Relaxed structures: Mg3ZnO4

Biaxial strain was applied to Mg3ZnO4 in the (001) plane. Positive strain is tensile. The atoms and the rest of the lattice relaxed, so that the only stress is the imposed one.

Mg3ZnO4 (I4/mmm), relaxed in PBEsol (Quantum ESPRESSO):
{"group": "I4/mmm", "cell": {"a": 4.226, "c": 8.466}, "sites": [["Mg", "2b", 0, 0, 0.5], ["Mg", "4d", 0, 0.5, 0.25], ["O", "4c", 0, 0.5, 0], ["O", "4e", 0, 0, 0.254], ["Zn", "2a", 0, 0, 0]]}

Mg3ZnO4 (I4/mmm), +1.2% biaxial strain in the (001) plane, relaxed in PBEsol (Quantum ESPRESSO):
{"group": "I4/mmm", "cell": {"a": 4.277, "c": 8.389}, "sites": [["Mg", "2b", 0, 0, 0.5], ["Mg", "4d", 0, 0.5, 0.25], ["O", "4c", 0, 0.5, 0], ["O", "4e", 0, 0, 0.2533], ["Zn", "2a", 0, 0, 0]]}

Mg3ZnO4 (I4/mmm), +1.2% biaxial strain in the (001) plane, relaxed in PBE (VASP):
{"group": "I4/mmm", "cell": {"a": 4.318, "c": 8.473}, "sites": [["Mg", "2b", 0, 0, 0.5], ["Mg", "4d", 0, 0.5, 0.25], ["O", "4c", 0, 0.5, 0], ["O", "4e", 0, 0, 0.2544], ["Zn", "2a", 0, 0, 0]]}

Mg3ZnO4 (I4/mmm), +2.4% biaxial strain in the (001) plane, relaxed in PBEsol (Quantum ESPRESSO):
{"group": "I4/mmm", "cell": {"a": 4.327, "c": 8.318}, "sites": [["Mg", "2b", 0, 0, 0.5], ["Mg", "4d", 0, 0.5, 0.25], ["O", "4c", 0, 0.5, 0], ["O", "4e", 0, 0, 0.2526], ["Zn", "2a", 0, 0, 0]]}

Mg3ZnO4 (I4/mmm), +2.4% biaxial strain in the (001) plane, relaxed in PBE (VASP):
{"group": "I4/mmm", "cell": {"a": 4.369, "c": 8.396}, "sites": [["Mg", "2b", 0, 0, 0.5], ["Mg", "4d", 0, 0.5, 0.25], ["O", "4c", 0, 0.5, 0], ["O", "4e", 0, 0, 0.2537], ["Zn", "2a", 0, 0, 0]]}

Mg3ZnO4 (I4/mmm), +3.6% biaxial strain in the (001) plane, relaxed in PBEsol (Quantum ESPRESSO):
{"group": "I4/mmm", "cell": {"a": 4.378, "c": 8.251}, "sites": [["Mg", "2b", 0, 0, 0.5], ["Mg", "4d", 0, 0.5, 0.25], ["O", "4c", 0, 0.5, 0], ["O", "4e", 0, 0, 0.2519], ["Zn", "2a", 0, 0, 0]]}

Mg3ZnO4 (I4/mmm), +3.6% biaxial strain in the (001) plane, relaxed in PBE (VASP):
{"group": "I4/mmm", "cell": {"a": 4.42, "c": 8.326}, "sites": [["Mg", "2b", 0, 0, 0.5], ["Mg", "4d", 0, 0.5, 0.25], ["O", "4c", 0, 0.5, 0], ["O", "4e", 0, 0, 0.2531], ["Zn", "2a", 0, 0, 0]]}

Mg3ZnO4 (I4/mmm), +3.6% biaxial strain in the (001) plane, other dimensions held, relaxed in PBEsol (Quantum ESPRESSO):
{"group": "I4/mmm", "cell": {"a": 4.378, "c": 8.466}, "sites": [["Mg", "2b", 0, 0, 0.5], ["Mg", "4d", 0, 0.5, 0.25], ["O", "4c", 0, 0.5, 0], ["O", "4e", 0, 0, 0.2524], ["Zn", "2a", 0, 0, 0]]}

Mg3ZnO4 (I4/mmm), +3.6% biaxial strain in the (001) plane, other dimensions held, relaxed in PBE (VASP):
{"group": "I4/mmm", "cell": {"a": 4.42, "c": 8.555}, "sites": [["Mg", "2b", 0, 0, 0.5], ["Mg", "4d", 0, 0.5, 0.25], ["O", "4c", 0, 0.5, 0], ["O", "4e", 0, 0, 0.2537], ["Zn", "2a", 0, 0, 0]]}
